Relaxed structures: ZrS2

The amount of As in a sheet of strained ZrS2 was varied, by putting it in place of one S atom in cells of 36, 21 and 12 atoms. In each cell the atoms relaxed at a fixed lattice.

A sheet of ZrS2, under +1% of biaxial strain in its plane, relaxed in PBE (Quantum ESPRESSO):
3
Lattice="3.7156 0 0 -1.8578 3.2178 0 0 0 15.9232" pbc="T T F"
S 1.858 1.073 6.529
Zr 0 0 7.962
S 0 2.145 9.394

As substituting for S in a sheet of ZrS2, under +1% of biaxial strain in its plane, 4.17% As, relaxed in PBE (Quantum ESPRESSO):
36
Lattice="11.1469 -6.4356 0 0 12.8713 0 0 0 15.9232" pbc="T T F"
S 7.414 -2.135 6.514
S 1.877 1.061 6.502
S 5.577 1.072 6.53
S 9.287 1.076 6.53
S 0 4.313 6.502
S 3.733 4.3 6.514
S 7.429 4.287 6.53
S 1.859 7.512 6.53
S 5.57 7.508 6.53
S 9.27 7.497 6.502
S 0 10.706 6.514
S 3.718 10.723 6.53
Zr 9.303 -3.226 7.917
Zr 0 0.016 7.917
Zr 1.844 3.21 7.917
Zr 5.579 -3.221 7.965
Zr 3.716 0 7.968
Zr 7.437 -0.003 7.965
Zr 5.568 3.214 7.965
Zr 9.289 3.225 7.965
Zr 0 6.436 7.968
Zr 3.71 6.432 7.965
Zr 7.431 6.435 7.968
Zr 1.858 9.66 7.965
S 7.443 -4.293 9.389
S 1.854 -1.061 9.389
S 5.576 -1.074 9.397
S 9.297 -1.081 9.389
S 3.704 2.143 9.389
S 7.431 2.145 9.401
S 1.85 5.354 9.389
S 5.57 5.361 9.397
S 9.293 5.374 9.389
S 0 8.584 9.397
S 3.716 8.581 9.401
As 0 2.145 9.614

As substituting for S in a sheet of ZrS2, under +1% of biaxial strain in its plane, 7.14% As, relaxed in PBE (Quantum ESPRESSO):
21
Lattice="9.289 -3.2178 0 -1.8578 9.6535 0 0 0 15.9232" pbc="T T F"
S 7.413 -2.16 6.506
S 1.879 1.064 6.506
S 5.565 1.083 6.515
S -0.003 4.313 6.506
S 3.729 4.293 6.515
S 7.427 4.278 6.515
S 1.858 7.508 6.523
Zr 0.001 0.014 7.922
Zr 7.443 -0.008 7.922
Zr 1.845 3.212 7.922
Zr 3.726 -0.002 7.968
Zr 5.573 3.218 7.962
Zr -0.003 6.445 7.968
Zr 3.709 6.428 7.968
S 5.584 -1.084 9.395
S 3.706 2.146 9.392
S 7.435 2.136 9.392
S 1.842 5.359 9.395
S 5.579 5.371 9.392
S 0.005 8.596 9.395
As 0 2.145 9.611

As substituting for S in a sheet of ZrS2, under +1% of biaxial strain in its plane, 12.5% As, spin-polarized, relaxed in PBE (Quantum ESPRESSO):
12
Lattice="7.4312 0 0 -3.7156 6.4356 0 0 0 15.9232" pbc="T T F"
S 1.868 1.067 6.517
S 5.563 1.067 6.517
S 0 4.302 6.517
S 3.716 4.29 6.479
Zr 1.865 3.222 7.912
Zr 5.566 3.222 7.912
Zr 3.716 6.427 7.912
Zr 3.716 0 8.002
S 3.716 2.149 9.392
S -1.861 5.361 9.392
S 1.861 5.361 9.392
As 0 2.145 9.597
